Relaxed structures: PtPdNi2Ge4

A uniaxial stress strained PtPdNi2Ge4 along [001]. Positive strain is tensile. Indices refer to the conventional cell of the ordered crystal (Pm). The atoms and the rest of the lattice relaxed, so that the only stress is the imposed one.

PtPdNi2Ge4 (Pm), relaxed in PBE (VASP):
{"group": "Pm", "cell": {"a": 5.611, "b": 3.606, "c": 6.066, "beta": 90.05}, "sites": [["Ge", "1a", 0.1922, 0, 0.4143], ["Ge", "1a", 0.6784, 0, 0.0888], ["Ge", "1b", 0.306, 0.5, 0.912], ["Ge", "1b", 0.822, 0.5, 0.5901], ["Ni", "1a", 0.0012, 0, 0.8081], ["Ni", "1b", 0.4991, 0.5, 0.3091], ["Pd", "1a", 0.5091, 0, 0.6884], ["Pt", "1b", 0.9919, 0.5, 0.1892]]}

PtPdNi2Ge4 (Pm), -1% uniaxial strain along [001], relaxed in PBE (VASP):
{"group": "Pm", "cell": {"a": 5.624, "b": 3.622, "c": 6.005, "beta": 90.05}, "sites": [["Ge", "1a", 0.1908, 0, 0.4137], ["Ge", "1a", 0.6785, 0, 0.0905], ["Ge", "1b", 0.3074, 0.5, 0.911], ["Ge", "1b", 0.822, 0.5, 0.5918], ["Ni", "1a", 0.0017, 0, 0.8084], ["Ni", "1b", 0.4987, 0.5, 0.3092], ["Pd", "1a", 0.5096, 0, 0.6874], ["Pt", "1b", 0.9914, 0.5, 0.1882]]}

PtPdNi2Ge4 (Pm), -2% uniaxial strain along [001], relaxed in PBE (VASP):
{"group": "Pm", "cell": {"a": 5.641, "b": 3.637, "c": 5.945, "beta": 90.05}, "sites": [["Ge", "1a", 0.1894, 0, 0.413], ["Ge", "1a", 0.6786, 0, 0.0922], ["Ge", "1b", 0.3086, 0.5, 0.91], ["Ge", "1b", 0.8219, 0.5, 0.5935], ["Ni", "1a", 0.0021, 0, 0.8086], ["Ni", "1b", 0.4983, 0.5, 0.3093], ["Pd", "1a", 0.5102, 0, 0.6864], ["Pt", "1b", 0.9909, 0.5, 0.1871]]}

PtPdNi2Ge4 (Pm), -3% uniaxial strain along [001], relaxed in PBE (VASP):
{"group": "Pm", "cell": {"a": 5.657, "b": 3.652, "c": 5.884, "beta": 90.04}, "sites": [["Ge", "1a", 0.1882, 0, 0.4122], ["Ge", "1a", 0.6788, 0, 0.0942], ["Ge", "1b", 0.3097, 0.5, 0.9089], ["Ge", "1b", 0.8219, 0.5, 0.5953], ["Ni", "1a", 0.0025, 0, 0.8087], ["Ni", "1b", 0.498, 0.5, 0.3093], ["Pd", "1a", 0.5107, 0, 0.6854], ["Pt", "1b", 0.9904, 0.5, 0.186]]}

PtPdNi2Ge4 (Pm), -3% uniaxial strain along [001], other dimensions held, relaxed in PBE (VASP):
{"group": "Pm", "cell": {"a": 5.61, "b": 3.607, "c": 5.884, "beta": 90.05}, "sites": [["Ge", "1a", 0.1882, 0, 0.4133], ["Ge", "1a", 0.6764, 0, 0.0927], ["Ge", "1b", 0.3104, 0.5, 0.9099], ["Ge", "1b", 0.8236, 0.5, 0.594], ["Ni", "1a", 0.0036, 0, 0.8095], ["Ni", "1b", 0.4967, 0.5, 0.3103], ["Pd", "1a", 0.5118, 0, 0.6848], ["Pt", "1b", 0.9894, 0.5, 0.1854]]}
